Relaxed structures: LiCoCl3

In LiCoCl3, the spins of the Co atoms were started parallel, alternating in sign from one plane of Co to the next, or absent. Indices refer to the conventional cell of the ordered crystal (Cmc21). The atoms, the lattice and the sizes of the moments relaxed in each state.

LiCoCl3 (Cmc21), spins ferromagnetic, relaxed in r2SCAN+D3(BJ) (VASP):
{"group": "Cmc2_1", "cell": {"a": 3.648, "b": 19.06, "c": 6.048}, "sites": [["Cl", "4a", 0, 0.0559, 0.3332], ["Cl", "4a", 0, 0.2827, 0.7938], ["Cl", "4a", 0, 0.3854, 0.3353], ["Co", "4a", 0, 0.3876, 0.9691], ["Li", "4a", 0, 0.1767, 0.0212]]}

LiCoCl3 (Cmc21), spins ferromagnetic, relaxed in rev-vdW-DF2 (VASP):
{"group": "Cmc2_1", "cell": {"a": 3.635, "b": 19.141, "c": 6.063}, "sites": [["Cl", "4a", 0, 0.0553, 0.3365], ["Cl", "4a", 0, 0.2835, 0.7935], ["Cl", "4a", 0, 0.3866, 0.3338], ["Co", "4a", 0, 0.3879, 0.9686], ["Li", "4a", 0, 0.1765, 0.0201]]}

LiCoCl3 (started in Cmc21), spins alternating (001) planes, relaxed in r2SCAN+D3(BJ) (VASP):
{"group": "Cm", "cell": {"a": 19.06, "b": 3.648, "c": 6.049, "beta": 90.0}, "sites": [["Cl", "2a", 0.056, 0, 0.6667], ["Cl", "2a", 0.1145, 0.5, 0.1646], ["Cl", "2a", 0.2173, 0.5, 0.7063], ["Cl", "2a", 0.2827, 0, 0.2063], ["Cl", "2a", 0.3855, 0, 0.6647], ["Cl", "2a", 0.4441, 0.5, 0.1667], ["Co", "2a", 0.1124, 0.5, 0.5308], ["Co", "2a", 0.3876, 0, 0.0308], ["Li", "2a", 0.1767, 0, 0.9789], ["Li", "2a", 0.3233, 0.5, 0.479]]}

LiCoCl3 (Cmc21), spins alternating (001) planes, relaxed in rev-vdW-DF2 (VASP):
{"group": "Cmc2_1", "cell": {"a": 3.635, "b": 19.142, "c": 6.063}, "sites": [["Cl", "4a", 0, 0.0554, 0.3367], ["Cl", "4a", 0, 0.2835, 0.7934], ["Cl", "4a", 0, 0.3867, 0.3338], ["Co", "4a", 0, 0.3878, 0.9687], ["Li", "4a", 0, 0.1765, 0.02]]}

LiCoCl3 (Cmc21), no spin, relaxed in r2SCAN+D3(BJ) (VASP):
{"group": "Cmc2_1", "cell": {"a": 3.565, "b": 18.835, "c": 5.947}, "sites": [["Cl", "4a", 0, 0.0543, 0.3558], ["Cl", "4a", 0, 0.2881, 0.7964], ["Cl", "4a", 0, 0.3852, 0.3273], ["Co", "4a", 0, 0.3948, 0.9592], ["Li", "4a", 0, 0.1804, 0.014]]}

LiCoCl3 (Cmc21), no spin, relaxed in rev-vdW-DF2 (VASP):
{"group": "Cmc2_1", "cell": {"a": 3.576, "b": 18.886, "c": 6.029}, "sites": [["Cl", "4a", 0, 0.0535, 0.3617], ["Cl", "4a", 0, 0.2887, 0.7921], ["Cl", "4a", 0, 0.3859, 0.3275], ["Co", "4a", 0, 0.3947, 0.962], ["Li", "4a", 0, 0.1809, 0.0093]]}
